Crystal record: DyVPt2 (Pnma)

The starting structure is that of DyPt2Si (Pnma), with Si replaced by V.

Method
VASP relaxed the atoms and the lattice in PBE, with PBE PAW potentials (V_pv, Dy_3, Pt), a 520 eV cutoff, Gaussian smearing of 0.1 eV and 4×4×5 k-points along the computed cell's own vectors. The spins are collinear and spin–orbit coupling is left out, so no moment has an orbital part. An atom's moment is the part within a sphere round it, so the atoms' moments needn't add up to the cell's. In a test, such moments on V to Ni lay typically 0.2 to 0.4 μB from measured ordered moments. In a test, a search of spin orders like the one below ended with antiparallel spins for three in four known antiferromagnets, and with parallel ones for seven in eight ferromagnets.

Computing times, on virtual CPUs of a shared Intel Xeon server
Method | k-points | Work | Runs | Total CPU time
PBE (VASP) | 4×4×5 | 1 cell of 16 atoms, relaxed | 7 | 3.7 h
A total includes any relaxation, mostly from another method's geometry, and further runs for band edges, spin states, other properties or references, whose cells and meshes can differ.

A machine-learned potential finds that the relaxed structure, once disturbed, distorts and gains about 37 meV per atom or more. The 4f electrons of Dy are frozen in the core, as in Dy³⁺, so no computed moment includes theirs. By Hund's rules the free ion has 10 μB, from spin and orbit together, and a crystal's field can lower that. The PBE formation energy is against the pure elements, each relaxed by the same method, and has no fitted corrections. In a test on known compounds, such values lay typically 0.05 eV per atom from measured enthalpies, and over 0.18 in one case of ten. It doesn't show whether the crystal is stable against other compounds.

Results
Property | Method and value
Net spin moment of the 16-atom cell, without the 4f electrons of Dy | PBE gives 0.00 μB
Formation energy | PBE gives −0.758 eV/atom
Volume | PBE gives 18.54 Å³ per atom

In PBE the state given has antiparallel spins that cancel, and no gap or one of under 0.1 eV. Its spins started with sizes of 2.5 μB on V. The crystal was first relaxed from a start with parallel spins, and two other patterns of signs were then tried at that geometry. The lower lay 11 meV per atom of V below the first state, so it was relaxed in its turn and is the one given. The first had parallel spins, with a net moment of 2.12 μB for this cell. An order that wasn't tried may lie lower. The relaxation kept the symmetry of the atoms and their starting spins. Any distortions of under 0.02 Å were then averaged out.

Structure
The crystal is orthorhombic (Pnma). Its 16-atom cell in extended XYZ format, in Å:
16
Lattice="7.4259 0 0 0 7.0257 0 0 0 5.6848" pbc="T T T"
V 0.843 5.269 0.875
V 4.556 5.269 1.967
V 6.583 1.756 4.81
V 2.87 1.756 3.717
Dy 3.522 5.269 4.854
Dy 7.235 5.269 3.673
Dy 3.904 1.756 0.831
Dy 0.191 1.756 2.011
Pt 2.385 3.867 2.376
Pt 6.098 6.671 0.466
Pt 5.041 0.355 3.309
Pt 1.328 3.158 5.218
Pt 5.041 3.158 3.309
Pt 1.328 0.355 5.218
Pt 2.385 6.671 2.376
Pt 6.098 3.867 0.466

Spin moments in μB, without the 4f electrons of Dy, in the same order of atoms:
PBE: 0.91 −0.91 −0.91 0.91 −0.05 0.05 0.05 −0.05 −0.01 0.01 0.01 −0.01 0.01 −0.01 −0.01 0.01